Relaxed structures: HfTi7C2N2

In HfTi7C2N2, one N atom in 6 (next to 2 Hf and 4 Ti) was replaced by O or F. All runs used one cell of 36 atoms, in which the atoms and the lattice relaxed.

O substituting for N (next to 2 Hf and 4 Ti) in HfTi7C2N2 (Pmm2), 1 in 6, relaxed in r2SCAN:
36
Lattice="0 7.0343 0 0 0 7.1825 9.3161 0 0" pbc="T T T"
C 1.553 3.517 0.014
C 4.656 3.517 0.013
C 7.765 3.517 0.013
Ti 0.001 3.517 1.457
Ti 3.105 3.517 1.457
Ti 6.211 3.517 1.458
Hf 3.113 0 2.086
Hf 6.211 0 2.105
Hf 9.309 0 2.086
C 0.007 3.517 3.598
C 3.098 3.517 3.598
C 6.211 3.517 3.595
O 1.553 0 3.653
N 4.657 0 3.66
N 7.765 0 3.66
Ti 1.553 2.107 3.655
Ti 4.65 2.099 3.655
Ti 7.771 2.099 3.655
Ti 1.553 4.927 3.655
Ti 4.65 4.935 3.655
Ti 7.771 4.935 3.655
Ti 3.113 0 5.074
Ti 6.211 0 5.051
Ti 9.309 0 5.074
Ti 0.001 3.517 5.732
Ti 3.104 3.517 5.732
Ti 6.211 3.517 5.73
N 3.117 0 7.11
N 6.211 0 7.108
N 9.305 0 7.11
Ti 1.553 1.411 7.121
Ti 4.664 1.416 7.122
Ti 7.757 1.416 7.122
Ti 1.553 5.623 7.121
Ti 4.664 5.618 7.122
Ti 7.757 5.618 7.122

O substituting for N (next to 2 Hf and 4 Ti) in HfTi7C2N2 (Pmm2), 1 in 6, relaxed in PBEsol:
36
Lattice="0 6.9855 0 0 0 7.1384 9.2489 0 0" pbc="T T T"
C 1.541 3.493 0.012
C 4.623 3.493 0.011
C 7.708 3.493 0.011
Ti 0.001 3.493 1.45
Ti 3.082 3.493 1.45
Ti 6.166 3.493 1.451
Hf 3.089 0 2.077
Hf 6.166 0 2.094
Hf 9.242 0 2.077
O 1.541 0 3.639
N 4.623 0 3.642
N 7.709 0 3.642
Ti 1.541 2.09 3.633
Ti 4.618 2.083 3.632
Ti 7.714 2.083 3.632
C 0.007 3.493 3.577
C 3.076 3.493 3.577
C 6.166 3.493 3.575
Ti 1.541 4.895 3.633
Ti 4.618 4.903 3.632
Ti 7.714 4.903 3.632
Ti 3.09 0 5.04
Ti 6.166 0 5.021
Ti 9.242 0 5.04
Ti 0.001 3.493 5.696
Ti 3.082 3.493 5.696
Ti 6.166 3.493 5.694
N 3.092 0 7.067
N 6.166 0 7.065
N 9.24 0 7.067
Ti 1.541 1.403 7.073
Ti 4.629 1.406 7.075
Ti 7.703 1.406 7.075
Ti 1.541 5.583 7.073
Ti 4.629 5.579 7.075
Ti 7.703 5.579 7.075

O substituting for N (next to 2 Hf and 4 Ti) in HfTi7C2N2 (Pmm2), 1 in 6, relaxed in HSE06:
36
Lattice="0 6.9988 0 0 0 7.1575 9.262 0 0" pbc="T T T"
C 1.544 3.499 0.011
C 4.629 3.499 0.011
C 7.72 3.499 0.011
Ti 0.001 3.499 1.449
Ti 3.087 3.499 1.449
Ti 6.175 3.499 1.45
Hf 3.094 0 2.082
Hf 6.175 0 2.1
Hf 9.255 0 2.082
O 1.544 0 3.647
Ti 1.544 2.101 3.643
Ti 4.621 2.091 3.646
Ti 7.728 2.091 3.646
C 0.007 3.499 3.585
C 3.08 3.499 3.585
C 6.175 3.499 3.581
Ti 1.544 4.898 3.643
Ti 4.621 4.907 3.646
Ti 7.728 4.907 3.646
N 4.631 0 3.659
N 7.718 0 3.659
Ti 6.175 0 5.032
Ti 3.094 0 5.054
Ti 9.256 0 5.054
Ti 0 3.499 5.711
Ti 3.087 3.499 5.711
Ti 6.175 3.499 5.709
N 3.1 0 7.08
N 6.175 0 7.079
N 9.249 0 7.08
Ti 1.544 1.399 7.095
Ti 4.638 1.406 7.094
Ti 7.712 1.406 7.094
Ti 1.544 5.6 7.095
Ti 4.638 5.593 7.094
Ti 7.712 5.593 7.094

F substituting for N (next to 2 Hf and 4 Ti) in HfTi7C2N2 (Pmm2), 1 in 6, relaxed in r2SCAN:
36
Lattice="0 7.0476 0 0 0 7.2094 9.3336 0 0" pbc="T T T"
C 1.556 3.524 0.017
C 4.664 3.524 0.01
C 7.78 3.524 0.01
Ti 0 3.524 1.459
Ti 3.111 3.524 1.459
Ti 6.222 3.524 1.462
Hf 3.164 0 2.047
Hf 9.281 0 2.047
Hf 6.222 0 2.107
C 0.006 3.524 3.611
C 3.105 3.524 3.611
C 6.222 3.524 3.606
F 1.556 0 3.685
N 4.673 0 3.666
N 7.772 0 3.666
Ti 1.556 2.138 3.671
Ti 4.654 2.104 3.668
Ti 7.791 2.104 3.668
Ti 1.556 4.909 3.671
Ti 4.654 4.944 3.668
Ti 7.791 4.944 3.668
Ti 3.196 0 5.145
Ti 6.222 0 5.076
Ti 9.249 0 5.145
Ti 6.222 3.524 5.749
Ti 0.004 3.524 5.755
Ti 3.107 3.524 5.755
N 3.126 0 7.141
N 6.222 0 7.134
N 9.318 0 7.141
Ti 1.556 1.412 7.143
Ti 4.684 1.419 7.149
Ti 7.76 1.419 7.149
Ti 1.556 5.636 7.143
Ti 4.684 5.629 7.149
Ti 7.76 5.629 7.149

F substituting for N (next to 2 Hf and 4 Ti) in HfTi7C2N2 (Pmm2), 1 in 6, relaxed in PBEsol:
36
Lattice="0 6.9982 0 0 0 7.1644 9.2639 0 0" pbc="T T T"
C 1.544 3.499 0.013
C 4.63 3.499 0.009
C 7.721 3.499 0.009
Ti 0 3.499 1.451
Ti 3.088 3.499 1.451
Ti 6.176 3.499 1.455
Hf 3.137 0 2.039
Hf 9.215 0 2.039
Hf 6.176 0 2.096
N 4.637 0 3.648
N 7.714 0 3.648
Ti 1.544 2.123 3.647
Ti 4.621 2.087 3.645
Ti 7.731 2.087 3.645
C 0.005 3.499 3.589
C 3.083 3.499 3.589
C 6.176 3.499 3.586
Ti 1.544 4.876 3.647
Ti 4.621 4.911 3.645
Ti 7.731 4.911 3.645
F 1.544 0 3.676
Ti 6.176 0 5.042
Ti 3.167 0 5.108
Ti 9.185 0 5.108
Ti 0.003 3.499 5.717
Ti 3.085 3.499 5.717
Ti 6.176 3.499 5.713
N 3.1 0 7.095
N 6.176 0 7.089
N 9.251 0 7.095
Ti 1.544 1.404 7.095
Ti 4.646 1.409 7.102
Ti 7.705 1.409 7.102
Ti 1.544 5.594 7.095
Ti 4.646 5.589 7.102
Ti 7.705 5.589 7.102

F substituting for N (next to 2 Hf and 4 Ti) in HfTi7C2N2 (Pmm2), 1 in 6, relaxed in HSE06:
36
Lattice="0 7.0114 0 0 0 7.1853 9.2825 0 0" pbc="T T T"
C 1.547 3.506 0.017
C 4.638 3.506 0.008
C 7.739 3.506 0.008
Ti 0.002 3.506 1.452
Ti 3.093 3.506 1.452
Ti 6.188 3.506 1.455
Hf 3.146 0 2.04
Hf 9.23 0 2.04
Hf 6.188 0 2.103
C 0.005 3.506 3.599
C 3.089 3.506 3.599
C 6.188 3.506 3.592
F 1.547 0 3.669
N 4.648 0 3.664
N 7.728 0 3.664
Ti 1.547 2.132 3.659
Ti 4.626 2.096 3.66
Ti 7.751 2.096 3.66
Ti 1.547 4.879 3.659
Ti 4.626 4.915 3.66
Ti 7.751 4.915 3.66
Ti 3.184 0 5.13
Ti 6.188 0 5.059
Ti 9.193 0 5.13
Ti 0.005 3.506 5.735
Ti 3.089 3.506 5.735
Ti 6.188 3.506 5.729
N 3.111 0 7.111
N 6.188 0 7.107
N 9.266 0 7.111
Ti 1.547 1.399 7.117
Ti 4.66 1.408 7.123
Ti 7.717 1.408 7.123
Ti 1.547 5.612 7.117
Ti 4.66 5.603 7.123
Ti 7.717 5.603 7.123
